Relaxed structures: HfTaC2

One point defect at a time was put into HfTaC2: Ta vacancy; H interstitial. The perfect cell has 28 atoms. Its lattice was held, and the atoms relaxed.

A neutral H interstitial in HfTaC2 (R-3m), 28-atom cell, relaxed in r2SCAN (VASP):
29
Lattice="-1.6038 -4.6299 5.2598 -4.8115 -0.926 -5.2598 3.2077 -3.7039 -5.2598" pbc="T T T"
H -0.915 -4.236 -8.954
C -1.626 -4.637 -6.592
Ta -1.647 -6.471 -5.323
Ta -3.237 -3.717 -5.308
Ta -0.041 -3.717 -5.306
C -1.58 -8.316 -4.05
C -4.836 -2.791 -4.053
C 1.581 -2.788 -4.05
C -3.23 -5.564 -4.042
C -0.025 -5.572 -4.045
C -1.627 -2.8 -4.042
Hf -0.018 -7.405 -2.673
Hf -4.843 -4.637 -2.693
Hf -1.621 -4.649 -2.682
Hf 1.588 -4.638 -2.692
Hf -0.022 -1.874 -2.702
Hf -3.266 -7.365 -2.631
Hf -3.19 -1.924 -2.631
C -4.846 -6.489 -1.328
C -1.629 -6.494 -1.326
C 1.58 -6.49 -1.328
C -3.232 -3.728 -1.315
C -0.021 -3.722 -1.323
C -1.627 -0.949 -1.341
Ta -3.207 -5.563 -0.06
Ta -0.021 -5.581 -0.056
Ta -0.09 -0.066 -0.149
Ta -1.628 -2.807 -0.047
C -1.632 -4.647 1.214

A neutral H interstitial in HfTaC2 (R-3m), 28-atom cell, relaxed in PBEsol (GPAW):
29
Lattice="-1.5968 -4.6096 5.2377 -4.7904 -0.9219 -5.2377 3.1936 -3.6877 -5.2377" pbc="T T T"
H -0.946 -4.236 -8.898
C -1.617 -4.616 -6.56
Ta -1.635 -6.447 -5.3
Ta -3.221 -3.701 -5.288
Ta -0.035 -3.701 -5.288
C -1.585 -8.288 -4.039
C -3.215 -5.538 -4.032
C -0.023 -5.547 -4.035
C -4.813 -2.777 -4.042
C -1.617 -2.788 -4.032
C 1.576 -2.775 -4.039
Hf -0.019 -7.376 -2.666
Hf -4.819 -4.616 -2.68
Hf -1.613 -4.628 -2.671
Hf 1.581 -4.618 -2.68
Hf -0.02 -1.864 -2.688
Hf -3.248 -7.331 -2.625
Hf -3.177 -1.914 -2.625
C -4.823 -6.458 -1.316
C -1.619 -6.464 -1.313
C 1.573 -6.461 -1.32
C -3.216 -3.713 -1.303
C -0.019 -3.704 -1.313
C -1.621 -0.945 -1.329
Ta -0.021 -5.551 -0.056
Ta -3.2 -5.545 -0.057
Ta -0.079 -0.052 -0.144
Ta -1.619 -2.792 -0.048
C -1.623 -4.625 1.203
